Relaxed structures: ZnInAlS4

Films of ZnInAlS4 with (11-20) faces were cut to different thicknesses. Each has the bulk's composition, and bare surfaces. Indices refer to the conventional cell of the ordered crystal (R3m). The in-plane lattice was held at the bulk's, and all atoms relaxed.

The (11-20) surface of ZnInAlS4 (R3m), 4.0 Å film, relaxed in PBE (VASP):
14
Lattice="11.0695 -0.0003 0 -1.4114 6.6996 0 0 0 14.9764" pbc="T T F"
S 1.258 1.75 6.223
S 3.009 4.536 6.19
S 5.848 2.375 6.319
S 8.677 4.689 6.483
Al 3.521 2.475 6.979
Zn 6.423 4.383 7.269
In -0.468 3.239 7.412
In -1.174 6.589 7.564
Zn 7.129 1.033 7.708
Al 2.815 5.825 7.997
S 9.383 1.339 8.493
S 5.143 5.725 8.657
S 3.715 1.186 8.787
S 0.552 5.1 8.753

The (11-20) surface of ZnInAlS4 (R3m), 5.9 Å film, relaxed in PBE (VASP):
21
Lattice="11.0695 -0.0003 0 -1.4114 6.6996 0 0 0 16.9527" pbc="T T F"
S 1.482 1.872 5.446
S 5.675 2.294 6.279
S 8.752 4.694 6.335
S 3.153 4.829 6.388
Al 3.335 2.588 6.564
In -0.222 3.091 6.706
Zn 6.484 4.363 6.822
S 3.36 1.14 8.476
Zn 5.806 1.55 8.476
S 9.814 1.505 8.476
S 0.559 4.764 8.476
Al 3.265 5.5 8.476
S 5.701 5.868 8.476
In 9.349 5.901 8.476
Zn 6.484 4.363 10.131
In -0.222 3.091 10.247
Al 3.335 2.588 10.389
S 8.752 4.694 10.618
S 3.153 4.829 10.565
S 5.675 2.294 10.674
S 1.482 1.872 11.507

The (11-20) surface of ZnInAlS4 (R3m), 7.9 Å film, relaxed in PBE (VASP):
28
Lattice="11.0695 -0.0003 0 -1.4114 6.6996 0 0 0 18.9291" pbc="T T F"
S 8.722 4.979 6.186
S 1.24 1.659 6.255
S 5.729 2.315 6.358
S 3.003 4.559 6.39
Al 3.418 2.415 6.892
Zn 6.637 4.357 6.934
In -0.564 3.349 7.031
In -1.319 6.696 7.953
Zn 6.926 1.361 8.124
S 9.235 1.636 8.326
Al 3.276 5.436 8.38
S 3.657 0.841 8.646
S 5.572 5.704 8.571
S 0.299 4.935 8.718
S 1.005 1.585 10.211
S 2.951 4.191 10.283
S 6.278 2.355 10.358
Al 3.982 2.086 10.549
S 8.529 4.986 10.603
Zn 6.221 4.711 10.805
In -0.613 3.346 10.976
In 0.142 0 11.898
Zn 7.343 1.007 11.995
Al 2.712 5.765 12.037
S 3.709 1.209 12.539
S 5.023 5.665 12.571
S 9.428 1.63 12.743
S 0.535 5.009 12.674

The (11-20) surface of ZnInAlS4 (R3m), 9.9 Å film, relaxed in PBE (VASP):
35
Lattice="11.0695 -0.0003 0 -1.4114 6.6996 0 0 0 20.9054" pbc="T T F"
S 1.239 1.552 6.356
S 5.749 2.336 6.405
S 3.01 4.535 6.356
S 8.759 5.098 6.387
Al 3.402 2.398 6.852
In -0.473 3.363 6.861
Zn 6.635 4.391 6.93
Zn 6.891 1.4 8.23
S 9.222 1.801 8.332
Al 2.999 5.331 8.423
In -1.357 6.668 8.415
S 5.406 5.739 8.464
S 3.643 0.86 8.634
S 0.492 4.836 8.634
S 0.925 1.401 10.453
Al 4.152 2.075 10.453
S 6.364 2.425 10.453
In 10.284 3.243 10.453
S 3.095 4.104 10.453
Zn 6.335 4.865 10.453
S 8.611 5.209 10.453
S 3.643 0.86 12.272
S 0.492 4.836 12.271
S 5.406 5.739 12.441
Al 2.999 5.331 12.482
In -1.357 6.668 12.49
S 9.222 1.801 12.573
Zn 6.891 1.4 12.675
In -0.473 3.363 14.044
Zn 6.635 4.391 13.975
Al 3.402 2.398 14.053
S 1.239 1.552 14.549
S 5.749 2.336 14.501
S 3.01 4.535 14.55
S 8.759 5.098 14.519
